Relaxed structures from a DFT study of Li on Si's site in Si (Fd-3m)

They can include metastable forms and reference structures, such as a clean host or a free molecule. Learned potentials proposed many of the starting structures, and made any amorphous part.

A periodic cell (LiSi127, net moment 1 μB), relaxed in r2SCAN with forces of up to 0.11 eV/Å left:
128
Lattice="10.8887 -10.8887 0 10.8887 0 10.8887 0 -10.8887 10.8887" pbc="T T T"
Si 7.477 -6.116 2.05
Si 4.78 -3.42 2.05
Si 10.146 -8.776 2.092
Si 2.224 -0.864 2.221
Si 11.553 -12.961 3.441
Si 8.85 -10.197 3.405
Si 6.128 -7.488 3.411
Si 3.402 -4.766 3.411
Si 10.206 -11.557 4.772
Si 7.48 -8.847 4.783
Si 12.919 -8.843 4.773
Si 4.763 -6.127 4.774
Si 10.207 -6.117 4.784
Si 2.042 -3.421 4.793
Si 7.487 -3.402 4.771
Si 4.781 -0.681 4.793
Si 11.562 -15.662 6.142
Si 8.846 -12.93 6.126
Si 14.292 -12.932 6.139
Si 6.12 -10.214 6.136
Si 11.572 -10.21 6.139
Si 3.399 -7.49 6.137
Si 8.85 -7.489 6.137
Si 6.127 -4.767 6.134
Si 10.204 -14.29 7.494
Si 7.486 -11.572 7.493
Si 12.932 -11.57 7.501
Si 4.762 -8.85 7.494
Si 10.21 -8.848 7.499
Si 15.652 -8.845 7.493
Si 2.035 -6.127 7.493
Si 7.485 -6.127 7.499
Si 12.931 -6.126 7.491
Si 4.765 -3.407 7.498
Si 10.209 -3.404 7.492
Si 7.487 -0.677 7.493
Si 11.561 -18.376 8.854
Si 8.844 -15.653 8.854
Si 14.289 -15.662 8.856
Si 6.125 -12.933 8.852
Si 11.571 -12.935 8.857
Si 17.021 -12.93 8.855
Si 3.392 -10.211 8.859
Si 8.846 -10.21 8.855
Si 14.298 -10.21 8.857
Si 6.119 -7.492 8.859
Si 11.571 -7.484 8.856
Si 8.85 -4.761 8.857
Si 10.202 -17.013 10.218
Si 7.482 -14.294 10.217
Si 12.932 -14.296 10.217
Si 4.767 -11.566 10.212
Si 10.209 -11.571 10.215
Si 15.658 -11.571 10.218
Si 2.045 -8.825 10.174
Si 7.486 -8.849 10.217
Si 12.933 -8.848 10.215
Si 18.378 -8.843 10.218
Si 4.76 -6.13 10.218
Si 10.208 -6.125 10.217
Si 15.655 -6.123 10.215
Si 7.49 -3.401 10.217
Si 12.925 -3.407 10.21
Si 10.193 -0.687 10.17
Si 8.836 -18.363 11.586
Si 14.27 -18.392 11.575
Si 6.129 -15.659 11.579
Si 11.568 -15.657 11.575
Si 17.014 -15.653 11.58
Si 3.436 -12.967 11.559
Si 8.847 -12.934 11.574
Si 14.295 -12.933 11.574
Si 19.755 -12.909 11.569
Si 6.125 -10.211 11.577
Si 11.571 -10.21 11.575
Si 17.019 -10.206 11.575
Si 8.846 -7.486 11.576
Si 14.296 -7.487 11.574
Si 11.573 -4.767 11.577
Li 11.657 -21.189 11.748
Si 12.926 -17.017 12.939
Si 10.209 -14.293 12.936
Si 15.655 -14.292 12.939
Si 7.488 -11.571 12.935
Si 12.933 -11.572 12.934
Si 18.381 -11.565 12.936
Si 4.763 -8.846 12.932
Si 10.208 -8.848 12.934
Si 15.655 -8.848 12.937
Si 7.486 -6.125 12.938
Si 12.933 -6.128 12.936
Si 10.206 -3.403 12.929
Si 14.32 -21.083 14.332
Si 11.557 -18.372 14.3
Si 17.015 -18.378 14.296
Si 8.85 -15.655 14.298
Si 14.287 -15.652 14.295
Si 19.738 -15.653 14.296
Si 6.125 -12.929 14.298
Si 11.57 -12.932 14.295
Si 17.016 -12.926 14.294
Si 8.848 -10.209 14.296
Si 14.293 -10.209 14.295
Si 11.57 -7.488 14.296
Si 15.653 -17.012 15.652
Si 12.929 -14.292 15.659
Si 18.373 -14.292 15.654
Si 10.209 -11.571 15.655
Si 15.652 -11.57 15.659
Si 7.487 -8.85 15.659
Si 12.932 -8.849 15.656
Si 10.209 -6.128 15.658
Si 17.023 -21.095 17.031
Si 14.293 -18.373 17.015
Si 19.736 -18.377 17.017
Si 17.013 -15.653 17.017
Si 11.572 -15.648 17.024
Si 8.85 -12.929 17.023
Si 14.288 -12.929 17.017
Si 11.569 -10.209 17.014
Si 18.375 -17.014 18.378
Si 15.651 -14.29 18.377
Si 12.927 -11.57 18.377
Si 10.207 -8.851 18.375
Si 19.738 -21.098 19.743
Si 17.016 -18.374 19.742
Si 14.293 -15.653 19.739
Si 11.566 -12.926 19.744

A periodic cell (LiSi127, charge -1, net moment 2 μB), relaxed in r2SCAN with forces of up to 0.10 eV/Å left:
128
Lattice="10.8887 -10.8887 0 10.8887 0 10.8887 0 -10.8887 10.8887" pbc="T T T"
Si 7.481 -6.113 2.039
Si 4.776 -3.406 2.044
Si 10.075 -8.734 2.153
Si 2.163 -0.817 2.158
Si 11.56 -12.955 3.418
Si 8.821 -10.215 3.42
Si 6.128 -7.484 3.407
Si 3.405 -4.762 3.407
Si 10.209 -11.567 4.76
Si 7.475 -8.851 4.778
Si 12.93 -8.848 4.753
Si 4.768 -6.121 4.768
Si 10.22 -6.11 4.772
Si 2.038 -3.413 4.777
Si 7.494 -3.396 4.768
Si 4.783 -0.666 4.775
Si 11.576 -15.657 6.137
Si 8.85 -12.928 6.128
Si 14.297 -12.926 6.121
Si 6.122 -10.201 6.138
Si 11.571 -10.206 6.123
Si 3.408 -7.481 6.137
Si 8.852 -7.481 6.121
Si 6.131 -4.758 6.13
Si 10.211 -14.29 7.485
Si 7.49 -11.565 7.486
Si 12.934 -11.567 7.482
Si 4.767 -8.849 7.493
Si 10.211 -8.843 7.483
Si 15.654 -8.843 7.484
Si 2.039 -6.123 7.493
Si 7.495 -6.121 7.489
Si 12.931 -6.124 7.484
Si 4.769 -3.394 7.489
Si 10.221 -3.387 7.503
Si 7.501 -0.667 7.501
Si 11.574 -12.929 8.849
Si 14.295 -10.207 8.849
Si 11.618 -18.388 8.87
Si 8.855 -15.654 8.853
Si 14.3 -15.651 8.851
Si 6.126 -12.922 8.852
Si 17.023 -12.926 8.854
Si 3.392 -10.158 8.869
Si 8.851 -10.204 8.852
Si 6.127 -7.477 8.851
Si 11.57 -7.484 8.851
Si 8.85 -4.753 8.854
Si 10.23 -17.018 10.197
Si 7.493 -14.286 10.204
Si 12.937 -14.289 10.208
Si 10.214 -11.566 10.209
Si 15.656 -11.567 10.21
Si 4.761 -11.548 10.195
Si 18.38 -8.857 10.2
Si 2.048 -8.844 10.238
Si 7.489 -8.84 10.208
Si 12.934 -8.844 10.209
Si 4.782 -6.107 10.219
Si 10.211 -6.119 10.21
Si 15.652 -6.124 10.205
Si 7.484 -3.403 10.221
Si 12.92 -3.395 10.199
Si 10.222 -0.661 10.271
Si 14.299 -18.367 11.519
Si 3.427 -12.947 11.55
Si 19.738 -12.925 11.539
Si 8.832 -18.354 11.551
Si 11.574 -15.652 11.572
Si 6.126 -15.648 11.564
Si 17.02 -15.644 11.567
Si 8.852 -12.927 11.575
Si 14.293 -12.927 11.576
Si 6.128 -10.205 11.571
Si 11.573 -10.205 11.577
Si 17.017 -10.207 11.575
Si 8.851 -7.483 11.575
Si 14.294 -7.484 11.576
Si 11.572 -4.759 11.575
Li 11.623 -21.053 11.747
Si 12.949 -17.019 12.91
Si 10.217 -14.287 12.932
Si 15.656 -14.291 12.933
Si 7.492 -11.561 12.932
Si 12.934 -11.566 12.938
Si 18.377 -11.581 12.922
Si 4.761 -8.828 12.909
Si 10.213 -8.842 12.936
Si 15.655 -8.848 12.935
Si 7.487 -6.12 12.931
Si 12.93 -6.123 12.933
Si 10.194 -3.399 12.92
Si 14.314 -21.087 14.293
Si 11.578 -18.358 14.291
Si 17.016 -18.377 14.291
Si 14.287 -15.651 14.292
Si 19.74 -15.653 14.296
Si 8.853 -15.649 14.295
Si 6.131 -12.924 14.296
Si 11.572 -12.926 14.304
Si 17.012 -12.925 14.297
Si 8.853 -10.204 14.303
Si 14.293 -10.204 14.306
Si 11.573 -7.484 14.305
Si 15.654 -17.012 15.648
Si 12.936 -14.287 15.662
Si 18.376 -14.289 15.652
Si 10.216 -11.562 15.665
Si 15.652 -11.569 15.664
Si 7.491 -8.84 15.659
Si 12.932 -8.845 15.667
Si 10.209 -6.124 15.662
Si 17.028 -21.094 17.029
Si 14.29 -18.375 17.011
Si 19.747 -18.381 17.033
Si 17.014 -15.651 17.018
Si 11.569 -15.64 17.029
Si 8.853 -12.925 17.028
Si 14.284 -12.919 17.036
Si 11.573 -10.204 17.039
Si 18.378 -17.012 18.376
Si 15.654 -14.288 18.378
Si 12.933 -11.556 18.409
Si 10.219 -8.844 18.407
Si 17.017 -18.376 19.74
Si 14.288 -15.649 19.739
Si 19.766 -21.124 19.771
Si 11.542 -12.896 19.773

A periodic cell (LiSi127, charge -1, net moment 2 μB), relaxed in r2SCAN with forces of up to 0.13 eV/Å left:
128
Lattice="10.8887 -10.8887 0 10.8887 0 10.8887 0 -10.8887 10.8887" pbc="T T T"
Si 7.48 -6.113 2.038
Si 4.773 -3.406 2.037
Si 10.06 -8.73 2.155
Si 2.159 -0.823 2.156
Si 11.557 -12.96 3.417
Si 8.813 -10.217 3.419
Si 6.124 -7.485 3.401
Si 3.401 -4.762 3.401
Si 12.925 -8.851 4.749
Si 10.208 -11.567 4.757
Si 7.468 -8.851 4.777
Si 4.763 -6.123 4.763
Si 10.214 -6.109 4.771
Si 2.036 -3.416 4.776
Si 7.491 -3.395 4.766
Si 4.779 -0.671 4.772
Si 11.573 -15.659 6.133
Si 8.846 -12.93 6.119
Si 14.292 -12.926 6.12
Si 6.115 -10.203 6.133
Si 11.568 -10.207 6.12
Si 3.403 -7.483 6.129
Si 8.849 -7.484 6.12
Si 6.127 -4.76 6.124
Si 10.207 -14.29 7.48
Si 7.485 -11.568 7.48
Si 12.929 -11.567 7.481
Si 4.761 -8.852 7.489
Si 10.209 -8.846 7.481
Si 15.649 -8.844 7.477
Si 2.035 -6.127 7.49
Si 7.491 -6.12 7.485
Si 12.931 -6.125 7.477
Si 4.767 -3.396 7.485
Si 10.221 -3.382 7.501
Si 7.503 -0.664 7.5
Si 8.85 -15.655 8.845
Si 14.296 -15.652 8.844
Si 6.122 -12.926 8.845
Si 11.569 -12.93 8.844
Si 17.023 -12.926 8.848
Si 8.846 -10.207 8.844
Si 14.292 -10.207 8.844
Si 6.124 -7.48 8.844
Si 11.568 -7.483 8.844
Si 8.85 -4.753 8.848
Si 11.61 -18.39 8.86
Si 3.388 -10.166 8.857
Si 10.224 -17.019 10.19
Si 7.488 -14.288 10.201
Si 12.931 -14.292 10.202
Si 4.758 -11.551 10.19
Si 10.209 -11.567 10.202
Si 15.655 -11.567 10.204
Si 2.029 -8.863 10.23
Si 18.375 -8.855 10.193
Si 7.484 -8.845 10.202
Si 12.93 -8.846 10.202
Si 4.777 -6.11 10.213
Si 10.209 -6.12 10.204
Si 15.651 -6.124 10.201
Si 7.484 -3.402 10.216
Si 12.92 -3.399 10.193
Si 10.242 -0.642 10.28
Si 8.826 -18.353 11.544
Si 14.29 -18.374 11.509
Si 3.422 -12.948 11.544
Si 19.742 -12.921 11.532
Si 6.124 -15.65 11.563
Si 11.568 -15.653 11.566
Si 17.018 -15.646 11.559
Si 8.848 -12.928 11.568
Si 14.291 -12.929 11.565
Si 6.123 -10.208 11.566
Si 11.569 -10.206 11.568
Si 17.014 -10.205 11.568
Si 8.846 -7.484 11.565
Si 14.29 -7.485 11.567
Si 11.57 -4.761 11.568
Li 11.629 -21.03 11.785
Si 12.943 -17.023 12.902
Si 10.211 -14.288 12.925
Si 15.652 -14.293 12.924
Si 7.487 -11.565 12.925
Si 12.931 -11.568 12.927
Si 18.375 -11.581 12.913
Si 4.754 -8.832 12.902
Si 10.207 -8.844 12.927
Si 15.651 -8.846 12.926
Si 7.483 -6.122 12.925
Si 12.929 -6.125 12.926
Si 10.194 -3.4 12.913
Si 14.309 -21.089 14.289
Si 11.574 -18.358 14.287
Si 17.009 -18.38 14.282
Si 14.284 -15.656 14.282
Si 19.738 -15.653 14.287
Si 8.85 -15.647 14.291
Si 6.128 -12.925 14.291
Si 11.568 -12.927 14.293
Si 17.01 -12.927 14.286
Si 8.849 -10.208 14.292
Si 14.29 -10.205 14.293
Si 11.57 -7.486 14.293
Si 15.65 -17.014 15.64
Si 12.932 -14.289 15.649
Si 18.372 -14.291 15.643
Si 7.487 -8.844 15.649
Si 10.212 -11.564 15.656
Si 15.651 -11.568 15.653
Si 12.93 -8.846 15.655
Si 10.208 -6.124 15.653
Si 17.026 -21.096 17.024
Si 14.287 -18.376 17.001
Si 19.743 -18.382 17.019
Si 17.011 -15.653 17.008
Si 11.568 -15.638 17.024
Si 8.851 -12.923 17.023
Si 14.282 -12.922 17.019
Si 11.57 -10.205 17.025
Si 18.375 -17.014 18.368
Si 15.65 -14.289 18.367
Si 12.932 -11.56 18.393
Si 10.215 -8.844 18.394
Si 17.012 -18.376 19.731
Si 14.288 -15.651 19.731
Si 19.77 -21.119 19.768
Si 11.546 -12.891 19.77

A periodic cell (LiSi127, charge +1, net moment 2 μB), relaxed in r2SCAN:
128
Lattice="10.8887 -10.8887 0 10.8887 0 10.8887 0 -10.8887 10.8887" pbc="T T T"
Si 4.751 -3.387 2.047
Si 7.494 -6.13 2.055
Si 2.04 -0.686 2.102
Si 10.162 -8.805 2.179
Si 11.547 -12.922 3.405
Si 8.83 -10.227 3.431
Si 6.125 -7.491 3.401
Si 3.394 -4.756 3.396
Si 10.202 -11.574 4.793
Si 7.479 -8.84 4.777
Si 12.938 -8.838 4.791
Si 4.763 -6.118 4.758
Si 10.205 -6.109 4.781
Si 2.044 -3.396 4.764
Si 7.484 -3.398 4.759
Si 4.766 -0.677 4.766
Si 11.563 -15.638 6.113
Si 8.842 -12.939 6.143
Si 14.291 -12.924 6.12
Si 6.138 -10.214 6.117
Si 11.57 -10.206 6.134
Si 3.404 -7.486 6.115
Si 8.848 -7.483 6.126
Si 6.126 -4.761 6.117
Si 10.212 -14.294 7.493
Si 7.486 -11.567 7.491
Si 12.933 -11.57 7.489
Si 4.793 -8.838 7.456
Si 10.207 -8.843 7.489
Si 15.658 -8.847 7.494
Si 2.053 -6.102 7.461
Si 7.487 -6.118 7.486
Si 12.932 -6.123 7.492
Si 4.769 -3.399 7.483
Si 10.202 -3.415 7.466
Si 7.478 -0.685 7.47
Si 11.557 -18.347 8.813
Si 8.85 -15.657 8.85
Si 14.296 -15.648 8.847
Si 6.128 -12.933 8.848
Si 11.571 -12.928 8.849
Si 17.019 -12.928 8.848
Si 3.448 -10.226 8.798
Si 8.849 -10.206 8.848
Si 14.293 -10.209 8.849
Si 6.128 -7.482 8.847
Si 11.569 -7.485 8.849
Si 8.849 -4.757 8.848
Si 2.264 -8.653 10.017
Si 10.082 -0.837 10.09
Si 10.221 -17.007 10.216
Si 7.493 -14.29 10.206
Si 12.937 -14.285 10.205
Si 4.777 -11.562 10.209
Si 10.211 -11.566 10.207
Si 15.653 -11.571 10.205
Si 18.373 -8.855 10.214
Si 7.491 -8.84 10.204
Si 12.931 -8.847 10.206
Si 4.791 -6.097 10.207
Si 10.207 -6.123 10.204
Si 15.654 -6.129 10.209
Si 7.478 -3.41 10.209
Si 12.928 -3.413 10.205
Li 11.51 -20.916 11.276
Si 3.363 -12.89 11.546
Si 8.88 -18.405 11.561
Si 14.337 -18.331 11.593
Si 6.124 -15.648 11.556
Si 11.576 -15.64 11.57
Si 17.023 -15.643 11.571
Si 19.709 -12.959 11.592
Si 8.85 -12.928 11.567
Si 14.296 -12.93 11.571
Si 6.136 -10.202 11.567
Si 11.572 -10.207 11.569
Si 17.007 -10.212 11.571
Si 8.849 -7.482 11.569
Si 14.291 -7.488 11.569
Si 11.566 -4.768 11.569
Si 12.929 -17 12.931
Si 10.21 -14.286 12.928
Si 15.656 -14.292 12.929
Si 7.491 -11.567 12.927
Si 12.933 -11.569 12.927
Si 18.364 -11.567 12.934
Si 4.781 -8.847 12.932
Si 10.21 -8.845 12.926
Si 15.651 -8.847 12.928
Si 7.487 -6.122 12.928
Si 12.931 -6.125 12.926
Si 10.208 -3.416 12.935
Si 14.282 -21.075 14.29
Si 11.589 -18.357 14.319
Si 17.019 -18.368 14.297
Si 19.732 -15.657 14.297
Si 8.854 -15.648 14.29
Si 14.298 -15.65 14.296
Si 6.121 -12.919 14.284
Si 11.574 -12.929 14.288
Si 17.012 -12.935 14.296
Si 8.85 -10.206 14.287
Si 14.295 -10.21 14.289
Si 11.569 -7.484 14.287
Si 12.933 -14.289 15.65
Si 10.209 -11.569 15.643
Si 7.492 -8.846 15.649
Si 12.934 -8.844 15.641
Si 15.655 -17.012 15.656
Si 18.377 -14.291 15.656
Si 15.657 -11.566 15.651
Si 10.212 -6.125 15.65
Si 17.01 -21.085 17.008
Si 14.303 -18.367 17.029
Si 19.737 -18.371 17.011
Si 11.582 -15.653 17.013
Si 17.017 -15.652 17.016
Si 8.851 -12.927 17.006
Si 14.299 -12.932 17.008
Si 11.573 -10.207 16.996
Si 18.378 -17.014 18.376
Si 15.655 -14.291 18.375
Si 12.929 -11.567 18.355
Si 10.215 -8.852 18.359
Si 19.727 -21.086 19.719
Si 17.021 -18.374 19.739
Si 14.299 -15.655 19.736
Si 11.587 -12.957 19.704

A periodic cell (LiSi127, charge +1, net moment 2 μB), relaxed in r2SCAN:
128
Lattice="10.8887 -10.8887 0 10.8887 0 10.8887 0 -10.8887 10.8887" pbc="T T T"
Si 7.497 -6.138 2.05
Si 4.752 -3.391 2.05
Si 10.192 -8.835 2.138
Si 2.056 -0.697 2.143
Si 11.548 -12.934 3.418
Si 8.844 -10.229 3.417
Si 6.127 -7.495 3.398
Si 3.394 -4.761 3.398
Si 10.2 -11.577 4.793
Si 7.483 -8.847 4.771
Si 12.938 -8.84 4.793
Si 4.765 -6.124 4.757
Si 10.205 -6.12 4.772
Si 2.043 -3.407 4.771
Si 7.485 -3.404 4.756
Si 4.769 -0.683 4.772
Si 11.56 -15.644 6.116
Si 8.838 -12.939 6.143
Si 14.29 -12.929 6.122
Si 6.133 -10.216 6.116
Si 11.569 -10.209 6.133
Si 3.401 -7.488 6.114
Si 8.847 -7.488 6.122
Si 6.125 -4.764 6.116
Si 10.209 -14.295 7.492
Si 7.482 -11.567 7.492
Si 12.931 -11.572 7.488
Si 4.785 -8.839 7.46
Si 10.206 -8.845 7.488
Si 15.655 -8.848 7.493
Si 2.05 -6.104 7.46
Si 7.484 -6.122 7.484
Si 12.929 -6.121 7.493
Si 4.766 -3.404 7.483
Si 10.198 -3.419 7.464
Si 7.468 -0.69 7.463
Si 11.551 -18.343 8.807
Si 8.844 -15.654 8.848
Si 14.292 -15.652 8.846
Si 6.122 -12.932 8.849
Si 11.57 -12.93 8.848
Si 17.015 -12.932 8.847
Si 3.434 -10.225 8.808
Si 8.847 -10.207 8.848
Si 14.29 -10.21 8.848
Si 6.125 -7.485 8.846
Si 11.567 -7.487 8.848
Si 8.845 -4.762 8.847
Si 2.231 -8.656 10.033
Si 10.042 -0.843 10.063
Si 10.215 -17.006 10.211
Si 7.489 -14.288 10.207
Si 12.934 -14.289 10.205
Si 4.771 -11.562 10.211
Si 10.21 -11.568 10.207
Si 15.65 -11.574 10.204
Si 18.367 -8.856 10.209
Si 7.489 -8.843 10.204
Si 12.929 -8.848 10.206
Si 4.785 -6.103 10.205
Si 10.204 -6.127 10.204
Si 15.649 -6.128 10.207
Si 7.471 -3.417 10.209
Si 12.922 -3.409 10.21
Li 11.605 -21.076 11.264
Si 8.886 -18.416 11.553
Si 14.331 -18.335 11.593
Si 6.125 -15.653 11.555
Si 17.016 -15.65 11.571
Si 11.573 -15.645 11.569
Si 19.701 -12.964 11.592
Si 3.362 -12.891 11.555
Si 8.848 -12.928 11.567
Si 14.293 -12.933 11.57
Si 6.133 -10.203 11.569
Si 11.569 -10.208 11.568
Si 17.005 -10.214 11.569
Si 8.845 -7.483 11.569
Si 14.289 -7.488 11.568
Si 11.563 -4.772 11.569
Si 12.929 -17 12.934
Si 10.209 -14.287 12.927
Si 15.654 -14.294 12.928
Si 7.489 -11.568 12.927
Si 12.931 -11.57 12.926
Si 18.361 -11.568 12.933
Si 4.778 -8.849 12.934
Si 10.207 -8.846 12.926
Si 15.65 -8.848 12.927
Si 7.484 -6.124 12.929
Si 12.929 -6.127 12.927
Si 10.209 -3.416 12.933
Si 14.295 -21.078 14.306
Si 11.589 -18.373 14.304
Si 17.017 -18.37 14.297
Si 8.855 -15.655 14.285
Si 19.729 -15.656 14.296
Si 14.296 -15.649 14.297
Si 6.122 -12.922 14.285
Si 11.572 -12.931 14.287
Si 17.01 -12.936 14.295
Si 8.847 -10.205 14.287
Si 14.293 -10.211 14.287
Si 11.566 -7.485 14.287
Si 12.929 -14.289 15.65
Si 10.207 -11.57 15.64
Si 15.653 -11.569 15.649
Si 12.932 -8.846 15.64
Si 10.208 -6.125 15.649
Si 15.653 -17.013 15.657
Si 18.374 -14.292 15.656
Si 7.487 -8.849 15.65
Si 17.006 -21.089 17.008
Si 14.299 -18.366 17.031
Si 19.732 -18.371 17.009
Si 11.577 -15.659 17.007
Si 17.013 -15.652 17.016
Si 8.848 -12.929 17.001
Si 14.295 -12.933 17.009
Si 11.569 -10.208 16.994
Si 18.374 -17.014 18.375
Si 15.652 -14.291 18.376
Si 12.925 -11.566 18.356
Si 10.21 -8.853 18.355
Si 19.708 -21.085 19.701
Si 17.015 -18.373 19.738
Si 14.293 -15.65 19.738
Si 11.581 -12.956 19.703

A periodic cell (LiSi53, charge +1, net moment 2 μB), relaxed in r2SCAN with forces of up to 0.17 eV/Å left:
54
Lattice="8.1665 -8.1665 0 8.1665 0 8.1665 0 -8.1665 8.1665" pbc="T T T"
Si 4.752 -3.429 2.068
Si 2.125 -0.88 2.149
Si 7.249 -6.038 2.178
Si 8.797 -10.272 3.411
Si 6.052 -7.559 3.425
Si 3.372 -4.803 3.391
Si 10.177 -6.176 4.738
Si 7.461 -8.886 4.762
Si 4.741 -6.131 4.771
Si 2.039 -3.424 4.757
Si 7.47 -3.38 4.799
Si 4.797 -0.699 4.795
Si 8.8 -12.935 6.067
Si 6.094 -10.254 6.106
Si 11.568 -10.227 6.114
Si 3.41 -7.56 6.075
Si 8.822 -7.523 6.111
Si 6.117 -4.779 6.125
Si 2.206 -5.981 7.244
Si 7.471 -11.59 7.464
Si 4.759 -8.884 7.471
Si 10.193 -8.876 7.464
Si 7.473 -6.156 7.469
Si 12.887 -6.162 7.452
Si 10.187 -3.452 7.46
Si 4.804 -3.368 7.481
Si 7.59 -0.573 7.617
Si 6.079 -12.954 8.781
Si 11.599 -12.92 8.807
Si 3.395 -10.265 8.794
Si 8.828 -10.233 8.822
Si 14.339 -10.174 8.833
Si 6.113 -7.518 8.825
Si 11.543 -7.516 8.834
Si 8.828 -4.797 8.835
Li 9.477 -14.989 9.38
Si 10.181 -11.607 10.165
Si 7.476 -8.873 10.182
Si 12.892 -8.89 10.183
Si 4.743 -6.165 10.171
Si 10.186 -6.157 10.187
Si 7.461 -3.443 10.186
Si 14.258 -12.968 11.543
Si 11.539 -10.26 11.545
Si 8.831 -7.515 11.548
Si 11.573 -15.695 11.563
Si 8.824 -12.948 11.561
Si 6.127 -10.218 11.563
Si 12.903 -11.611 12.902
Si 10.183 -8.888 12.896
Si 7.461 -6.159 12.895
Si 14.333 -15.669 14.333
Si 11.536 -12.971 14.252
Si 8.846 -10.176 14.343

A periodic cell (LiSi127, charge -2, net moment 1 μB), relaxed in r2SCAN:
128
Lattice="10.8887 -10.8887 0 10.8887 0 10.8887 0 -10.8887 10.8887" pbc="T T T"
Si 7.489 -6.13 2.025
Si 4.748 -3.388 2.025
Si 2.034 -0.663 2.089
Si 10.133 -8.772 2.164
Si 11.592 -12.932 3.404
Si 8.828 -10.213 3.421
Si 6.13 -7.491 3.399
Si 3.4 -4.759 3.4
Si 10.212 -11.578 4.758
Si 7.472 -8.861 4.775
Si 12.941 -8.85 4.76
Si 4.763 -6.128 4.755
Si 10.22 -6.114 4.774
Si 2.028 -3.411 4.767
Si 7.486 -3.406 4.754
Si 4.772 -0.669 4.769
Si 11.573 -15.654 6.124
Si 8.846 -12.931 6.125
Si 14.292 -12.934 6.118
Si 6.116 -10.205 6.131
Si 11.568 -10.208 6.119
Si 3.402 -7.486 6.124
Si 8.846 -7.487 6.121
Si 6.124 -4.767 6.122
Si 10.206 -14.297 7.482
Si 7.48 -11.572 7.484
Si 12.931 -11.57 7.479
Si 4.755 -8.86 7.484
Si 10.208 -8.848 7.482
Si 15.657 -8.844 7.483
Si 2.027 -6.127 7.476
Si 7.486 -6.127 7.487
Si 12.933 -6.118 7.485
Si 4.762 -3.404 7.485
Si 10.218 -3.397 7.482
Si 7.482 -0.67 7.472
Si 11.615 -18.393 8.845
Si 14.292 -15.665 8.843
Si 11.571 -12.934 8.844
Si 17.021 -12.934 8.842
Si 8.844 -10.208 8.845
Si 14.294 -10.21 8.844
Si 6.114 -7.486 8.845
Si 11.568 -7.483 8.845
Si 8.845 -4.756 8.844
Si 8.851 -15.662 8.85
Si 6.113 -12.925 8.853
Si 3.381 -10.169 8.852
Si 10.226 -17.035 10.189
Si 7.483 -14.294 10.2
Si 12.931 -14.3 10.202
Si 4.736 -11.558 10.198
Si 10.208 -11.571 10.201
Si 15.659 -11.57 10.202
Si 2.004 -8.884 10.219
Si 18.395 -8.865 10.189
Si 7.479 -8.848 10.204
Si 12.931 -8.847 10.201
Si 4.761 -6.128 10.221
Si 10.209 -6.118 10.204
Si 15.653 -6.122 10.2
Si 7.486 -3.403 10.22
Si 12.918 -3.374 10.2
Si 10.233 -0.643 10.207
Si 14.27 -18.401 11.506
Si 19.758 -12.91 11.503
Li 11.508 -21.052 11.622
Si 8.863 -18.391 11.562
Si 11.567 -15.664 11.564
Si 17.013 -15.653 11.55
Si 6.118 -15.648 11.57
Si 3.365 -12.892 11.588
Si 8.845 -12.933 11.566
Si 14.293 -12.934 11.562
Si 6.112 -10.211 11.565
Si 11.568 -10.209 11.566
Si 17.023 -10.207 11.564
Si 8.844 -7.484 11.562
Si 14.292 -7.485 11.565
Si 11.57 -4.751 11.565
Si 12.94 -17.034 12.904
Si 10.209 -14.296 12.921
Si 15.657 -14.295 12.921
Si 7.481 -11.57 12.922
Si 12.932 -11.573 12.923
Si 18.396 -11.578 12.903
Si 4.739 -8.845 12.911
Si 10.205 -8.845 12.924
Si 15.655 -8.849 12.921
Si 7.483 -6.12 12.921
Si 12.929 -6.12 12.921
Si 10.207 -3.374 12.909
Si 14.299 -21.118 14.297
Si 11.576 -18.358 14.309
Si 17.005 -18.382 14.273
Si 8.85 -15.66 14.286
Si 14.286 -15.661 14.275
Si 19.745 -15.641 14.272
Si 6.118 -12.93 14.288
Si 11.567 -12.932 14.287
Si 17.023 -12.923 14.275
Si 8.845 -10.211 14.287
Si 14.292 -10.208 14.287
Si 11.57 -7.485 14.286
Si 15.653 -17.015 15.64
Si 12.933 -14.296 15.644
Si 18.377 -14.29 15.64
Si 10.208 -11.569 15.649
Si 15.657 -11.571 15.644
Si 7.481 -8.845 15.643
Si 12.928 -8.849 15.649
Si 10.206 -6.119 15.642
Si 17.013 -21.1 17.012
Si 14.293 -18.372 17.014
Si 19.743 -18.381 17.008
Si 17.013 -15.652 17.006
Si 11.566 -15.646 17.018
Si 8.844 -12.933 17.01
Si 14.284 -12.924 17.01
Si 11.567 -10.209 17.018
Si 18.377 -17.016 18.364
Si 15.65 -14.289 18.367
Si 12.928 -11.569 18.385
Si 10.208 -8.847 18.384
Si 19.745 -21.143 19.726
Si 17.023 -18.377 19.739
Si 14.285 -15.639 19.742
Si 11.528 -12.911 19.738
